Computed properties of Ti8InC4 (I4/m)

This crystal was modelled from Ti8GaC4 (I4/m) by replacing Ga by In.

Structure relaxed by r2SCAN in the program VASP. Relaxed separately: PBEsol (GPAW) and the machine-learned potential PET-OMAD-S.

Computing times, on virtual CPUs of a shared Intel Xeon server
Method | k-points | One run
r2SCAN (VASP) | 11×11×11 | not given
r2SCAN (GPAW) | 11×11×11 | 47 min on 8 CPUs
PBEsol (GPAW) | 11×11×11 | 12 min on 8 CPUs
mBEEF (VASP) | 11×11×11 | not given
PET-OMAD-S | n/a | under 1 s on 1 CPU
One run is the wall time to compute the 13-atom cell from scratch, at fixed geometry with those k-points, plus any analysis of its bands, orbitals and charges, which differs between methods.

The formation energy's elemental references include diamond-cubic C. The density of states is a broadened average over interpolated bands, and can be 20% or more from the value at the Fermi level itself.

data_Ti8InC4
_symmetry_space_group_name_H-M 'I4/m'
_symmetry_Int_Tables_number 87
_cell_length_a 10.683
_cell_length_b 10.683
_cell_length_c 3.137
_cell_angle_alpha 90
_cell_angle_beta 90
_cell_angle_gamma 90
loop_
_atom_site_label
_atom_site_fract_x
_atom_site_fract_y
_atom_site_fract_z
C1 0.3245 0.1548 0
Ti1 0.0411 0.3423 0
Ti2 0.3083 0.3498 0
In1 0 0 0

Formation energy (eV/atom): r2SCAN gives −0.803, PBEsol gives −0.727, PET-OMAD-S gives −0.738
Volume per atom (Å³): r2SCAN gives 13.77, PBEsol gives 13.42, PET-OMAD-S gives 13.42
Density of states within 0.4 eV of E_F (states/eV per atom): r2SCAN gives 0.55, PBEsol gives 0.61

It has no band gap in r2SCAN, and the states at the Fermi level are mainly Ti d. The tight-binding model GFN1-xTB disagrees on the volume per atom, giving 12.03 Å³.

At 0 K, PET-OMAD-S finds it unstable against strain.